Crystal record: MoAu2Ag (P4/mmm)

This crystal was modelled from MoPt2Ag (P4/mmm) by replacing Pt by Au.

Method
We optimised the atoms and lattice with plane-wave PBEsol in our DFT code, keeping the symmetry.

Computing times, on virtual CPUs of a shared AMD EPYC server
Method | k-points | One run
PBEsol (our DFT code) | 14×14×5 | 22 s on 1 CPU
r2SCAN (our DFT code) | 14×14×5 | 45 s on 1 CPU
MS-B86bl (VASP) | 14×14×5 | not given
HSE06 (our DFT code) | 11×11×4 | 41 s on 4 CPUs
HISS+SOC (our DFT code) | 11×11×4 | 88 s on 12 CPUs
PBEsol+DMFT (w2dynamics) | 20×20×6 | not given
One run is the wall time to compute the 4-atom cell from scratch, at fixed geometry with those k-points, plus any analysis of its bands, orbitals and charges, which differs between methods. DMFT's k-points and times are for primitive cells, which can have fewer atoms, and one run covers its bands and all the iterations of its loop.

A machine-learned potential finds that this structure, once disturbed, distorts and gains at least 11 meV per atom. The plasma energy is the unscreened one, from the bands' slopes on the Fermi surface, which was sampled on a fine grid of its own, and not on the k-mesh. It is not the plasmon's energy, which is shifted by transitions between bands. Among metals that have been measured, Drude fits to optical data mostly come within 10% of such values for simple and noble metals. They are up to about 40% lower for transition metals and their compounds, and lower still for strongly correlated ones. The mean over directions is a root mean square. Spin-orbit coupling can matter with Au: in tests on metals with 5d elements, it lowered the plasma energy by 5% typically and 17% at most. The product ρλ of resistivity and mean free path follows from the Fermi surface alone, which was sampled on a fine grid of its own, and not on the k-mesh. It assumes one mean free path λ for all electrons, and gives neither ρ nor λ by itself. The smaller it is, the less resistivity a thin film's or wire's surfaces add. As a guide to real films it is rough: among metals that have been measured, fits to resistivity against thickness match it for some, and are larger for most, at times tenfold. The mean over directions is a harmonic one, and can be far from the value in any one direction: here the values in the basal plane and along c differ by a factor of up to 1.9. Spin-orbit coupling can matter with Au: in tests on W and Pt, it raised ρλ by 10 to 25%.

Structure
{"space_group": "P4/mmm (No. 123)", "abc_angstrom": [2.793, 2.793, 8.346], "angles": [90, 90, 90], "sites": [["Mo", "1a", 0, 0, 0], ["Ag", "1b", 0, 0, 0.5], ["Au", "2h", 0.5, 0.5, 0.2421]]}

Properties
Method | Formation energy (eV/atom) | Volume per atom (Å³) | Drude plasma energy (mean over directions), in eV | Resistivity times mean free path, ρλ (mean over directions), in 10⁻¹⁶ Ω m²
PBEsol | 0.094 | 16.28 | 5.84 | 9.26

It has no band gap in PBEsol. It has none in HSE06 or HISS+SOC either. Dynamical mean-field theory (PBEsol+DMFT in w2dynamics; U = 3.2 eV and J = 0.53 eV on Mo d) describes the paramagnet at 600 K. Such results depend on U and J. The paramagnet is a Fermi liquid. It has a mass enhancement of 1.1 and no large unscreened d moment.

Stability
At 0 K, PBEsol finds no imaginary vibration at the zone centre, though the machine-learned potential MACE-MPA-0 finds it unstable, with imaginary vibration in a supercell of 64 atoms (down to 106i cm⁻¹). In PBEsol it is unstable against its elements.